Relaxed structures: Rb4PCl

Films of Rb4PCl with (100) faces were cut to different thicknesses. Each has the bulk's composition, and bare surfaces. Indices refer to the conventional cell of the ordered crystal (Pmn21). The in-plane lattice was held at the bulk's, and all atoms relaxed.

The (100) surface of Rb4PCl (Pmn21), 5.3 Å film, relaxed in PBEsol (GPAW):
12
Lattice="8.9431 0 0 0 9.9462 0 0 0 15.6704" pbc="T T F"
Rb 5.818 3.729 6.232
Rb 5.818 8.704 6.232
Rb 1.624 1.244 6.427
Rb 1.622 6.216 6.425
P 4.472 1.243 7.837
Cl 0 3.73 7.836
P 4.471 6.216 7.834
Cl 0 8.703 7.835
Rb 7.321 1.243 9.245
Rb 7.32 6.217 9.243
Rb 3.125 3.73 9.439
Rb 3.125 8.702 9.438

The (100) surface of Rb4PCl (Pmn21), 8.0 Å film, relaxed in PBEsol (GPAW):
18
Lattice="8.9431 0 0 0 9.9462 0 0 0 18.3408" pbc="T T F"
Rb 1.674 6.621 5.302
Rb 5.839 8.687 5.749
Cl 0.012 9.055 6.602
P 4.422 6.066 6.706
Rb 5.945 3.236 6.767
Rb 1.951 1.642 6.997
Rb 7.526 0.375 9.17
P 4.409 1.322 9.17
Cl 8.753 3.322 9.17
Rb 2.963 4.489 9.17
Rb 6.729 6.188 9.17
Rb 3.183 8.176 9.17
Rb 1.951 1.642 11.343
Rb 5.945 3.236 11.574
P 4.422 6.066 11.635
Cl 0.012 9.055 11.739
Rb 5.839 8.687 12.592
Rb 1.674 6.621 13.039

The (100) surface of Rb4PCl (Pmn21), 10.7 Å film, relaxed in PBEsol (GPAW):
24
Lattice="8.9431 0 0 0 9.9462 0 0 0 21.0113" pbc="T T F"
Rb 1.392 6.143 6.004
Rb 5.889 8.905 6.272
Rb 6.107 3.389 6.53
P 4.453 6.094 6.831
Rb 2.159 1.509 6.9
Cl 0.171 8.82 7.41
Cl 0.143 3.956 8.426
P 4.736 1.133 8.894
Rb 3.093 8.164 9.055
Rb 6.67 6.325 9.204
Rb 3.39 4.208 9.28
Rb 7.936 1.032 9.395
Rb 1.007 6.005 11.616
Rb 5.554 9.181 11.731
Rb 2.273 1.352 11.807
Rb 5.851 3.191 11.956
P 4.207 6.106 12.117
Cl 8.8 8.93 12.585
Cl 8.772 3.847 13.601
Rb 6.784 6.482 14.111
P 4.49 1.121 14.18
Rb 2.836 8.362 14.481
Rb 3.054 3.932 14.739
Rb 7.551 1.17 15.007
